Relaxed structures: InGaAl4Se6

Shear strain was applied to InGaAl4Se6 between [010] and [001]. The strain is the decrease of the right angle between them, in hundredths of a radian. Indices refer to the conventional cell of the ordered crystal (Cm). Only the atoms relaxed in the strained cells.

InGaAl4Se6 (Cm), +1.12% shear strain between [010] and [001], relaxed in HSE06+D3 (VASP):
12
Lattice="-3.7699 -0.0215 0.0005 1.8738 -2.1992 8.4764 0.0548 9.9754 -0.2213" pbc="T T T"
Se -1.864 2.991 0.762
Al -1.868 0.537 1.218
Al 0.019 3.683 2.148
Se 0.014 6.087 2.315
Se 0.022 -0.012 2.678
Ga 0.023 2.081 4.055
In -1.868 5.748 4.117
Se -1.858 1.689 5.641
Se -1.859 7.853 5.795
Al -1.861 4.04 6.102
Al 0.031 7.162 7.19
Se 0.022 4.67 7.512

InGaAl4Se6 (Cm), +1.12% shear strain between [010] and [001], relaxed in rev-vdW-DF2 (VASP):
12
Lattice="-3.7999 -0.0213 0 1.8887 -1.9902 8.3241 0.0552 9.8662 0.0007" pbc="T T T"
Se -1.878 3.019 0.752
Al -1.883 0.531 1.232
Al 0.019 3.738 2.15
Se 0.016 6.165 2.332
Se 0.021 -0.01 2.722
Ga 0.022 2.141 4.074
In -1.881 5.79 4.165
Se -1.874 1.719 5.689
Se -1.873 7.952 5.833
Al -1.877 4.085 6.164
Al 0.031 7.262 7.254
Se 0.021 4.736 7.581

InGaAl4Se6 (Cm), +1.12% shear strain between [010] and [001], relaxed in r2SCAN+D3(BJ) (VASP):
12
Lattice="-3.7731 -0.0213 0.0002 1.8754 -2.0701 8.3442 0.0549 9.8819 -0.0902" pbc="T T T"
Se -1.865 2.992 0.757
Al -1.87 0.531 1.225
Al 0.019 3.7 2.134
Se 0.014 6.103 2.313
Se 0.022 -0.001 2.692
Ga 0.027 2.113 4.044
In -1.87 5.754 4.125
Se -1.857 1.714 5.633
Se -1.862 7.882 5.795
Al -1.864 4.057 6.11
Al 0.029 7.2 7.192
Se 0.02 4.7 7.505

InGaAl4Se6 (Cm), +2.25% shear strain between [010] and [001], relaxed in HSE06+D3 (VASP):
12
Lattice="-3.7699 -0.0432 0.001 1.8626 -2.1883 8.4762 0.1101 9.9754 -0.2213" pbc="T T T"
Se -1.843 2.98 0.762
Al -1.851 0.525 1.219
Al 0.038 3.682 2.148
Se 0.029 6.086 2.315
Se 0.043 -0.013 2.679
Ga 0.047 2.081 4.055
In -1.85 5.738 4.117
Se -1.83 1.679 5.641
Se -1.834 7.843 5.796
Al -1.838 4.03 6.102
Al 0.061 7.163 7.19
Se 0.044 4.67 7.511

InGaAl4Se6 (Cm), +2.25% shear strain between [010] and [001], relaxed in rev-vdW-DF2 (VASP):
12
Lattice="-3.7999 -0.0428 0 1.8774 -1.9795 8.3241 0.111 9.8662 0.0007" pbc="T T T"
Se -1.856 3.009 0.752
Al -1.866 0.52 1.232
Al 0.038 3.738 2.15
Se 0.031 6.165 2.332
Se 0.043 -0.01 2.722
Ga 0.046 2.14 4.074
In -1.863 5.779 4.165
Se -1.846 1.708 5.689
Se -1.847 7.941 5.834
Al -1.853 4.075 6.164
Al 0.062 7.262 7.254
Se 0.042 4.736 7.581

InGaAl4Se6 (Cm), +2.25% shear strain between [010] and [001], relaxed in r2SCAN+D3(BJ) (VASP):
12
Lattice="-3.7731 -0.0428 0.0004 1.8642 -2.0593 8.3441 0.1102 9.8819 -0.0902" pbc="T T T"
Se -1.843 2.981 0.758
Al -1.852 0.52 1.225
Al 0.038 3.7 2.134
Se 0.029 6.103 2.313
Se 0.043 -0.001 2.692
Ga 0.05 2.113 4.044
In -1.851 5.744 4.125
Se -1.83 1.703 5.633
Se -1.836 7.872 5.795
Al -1.841 4.046 6.11
Al 0.06 7.2 7.191
Se 0.041 4.7 7.505

InGaAl4Se6 (Cm), +3.38% shear strain between [010] and [001], relaxed in HSE06+D3 (VASP):
12
Lattice="-3.7699 -0.0649 0.0014 1.8514 -2.1775 8.4759 0.1654 9.9754 -0.2213" pbc="T T T"
Se -1.822 2.97 0.763
Al -1.834 0.514 1.218
Al 0.057 3.683 2.149
Se 0.044 6.087 2.315
Se 0.065 -0.013 2.678
Ga 0.07 2.081 4.055
In -1.83 5.726 4.118
Se -1.802 1.667 5.642
Se -1.808 7.832 5.795
Al -1.815 4.018 6.103
Al 0.091 7.163 7.19
Se 0.065 4.67 7.511

InGaAl4Se6 (Cm), +3.38% shear strain between [010] and [001], relaxed in rev-vdW-DF2 (VASP):
12
Lattice="-3.7999 -0.0642 0 1.8661 -1.9687 8.3241 0.1667 9.8662 0.0007" pbc="T T T"
Se -1.834 2.998 0.752
Al -1.85 0.509 1.232
Al 0.058 3.738 2.15
Se 0.048 6.165 2.332
Se 0.063 -0.01 2.722
Ga 0.07 2.14 4.074
In -1.843 5.769 4.165
Se -1.818 1.697 5.689
Se -1.821 7.931 5.834
Al -1.83 4.064 6.164
Al 0.093 7.263 7.254
Se 0.063 4.736 7.581

InGaAl4Se6 (Cm), +3.38% shear strain between [010] and [001], relaxed in r2SCAN+D3(BJ) (VASP):
12
Lattice="-3.7731 -0.0643 0.0006 1.853 -2.0486 8.344 0.1656 9.8819 -0.0902" pbc="T T T"
Se -1.822 2.97 0.757
Al -1.835 0.508 1.225
Al 0.057 3.7 2.133
Se 0.046 6.103 2.314
Se 0.065 -0.001 2.691
Ga 0.069 2.113 4.044
In -1.831 5.733 4.126
Se -1.805 1.692 5.633
Se -1.809 7.861 5.795
Al -1.817 4.035 6.111
Al 0.092 7.2 7.191
Se 0.063 4.7 7.505
